Trigonal Li2VCo3O8 from first principles

This crystal was modelled from Li2FeCo3O8 (R3m) by replacing Fe by V.

How was it computed?
Structure relaxed by PBE in the program VASP. Relaxed separately: the machine-learned potential PET-OMat-S.

Computing times, on virtual CPUs of a shared server
Method | k-points | One run
PBE (VASP) | 7×7×7 | 2.2 min on 4 CPUs
PET-OMat-S | n/a | under 1 s on 1 CPU
One run is the wall time to compute the 14-atom cell from scratch, at fixed geometry with those k-points, plus any analysis of its bands, orbitals and charges, which differs between methods.

The properties listed below are for a state with no moment on Co. In PBE, the conduction edge lies off the points of symmetry and was only roughly located, which at times puts the electron mass 10% or more off.

Where are the atoms?
data_Li2VCo3O8
_symmetry_space_group_name_H-M 'R3m'
_symmetry_Int_Tables_number 160
_cell_length_a 5.715
_cell_length_b 5.715
_cell_length_c 13.998
_cell_angle_alpha 90
_cell_angle_beta 90
_cell_angle_gamma 120
loop_
_atom_site_label
_atom_site_fract_x
_atom_site_fract_y
_atom_site_fract_z
Li1 0 0 0.8816
Li2 0 0 0.5038
O1 0 0 0.7345
O2 0.0296 0.5148 0.2598
O3 0.1649 0.3297 0.0775
O4 0 0 0.2565
V1 0 0 0.1213
Co1 0.1723 0.3445 0.3301

V has 4 O at 1.74 to 1.89 Å; Co has 6 O at 1.84 to 2.03 Å.

What is known of its stability?
At 0 K, PET-OMat-S finds no imaginary vibration at the zone centre.

What does the calculation predict?
Property | PBE | PET-OMat-S
Band gap (eV) | 0.35 | n/a
Formation energy (eV/atom) | −1.574 | n/a
Volume per atom (Å³) | 9.43 | 9.48
Bulk modulus (GPa) | n/a | 126
Harmonic-mean electron mass (m_e) | 5.419 | n/a

In PBE the gap is indirect; the valence edge is mainly Co d and O p; the conduction edge is mainly V d, Co d and O p.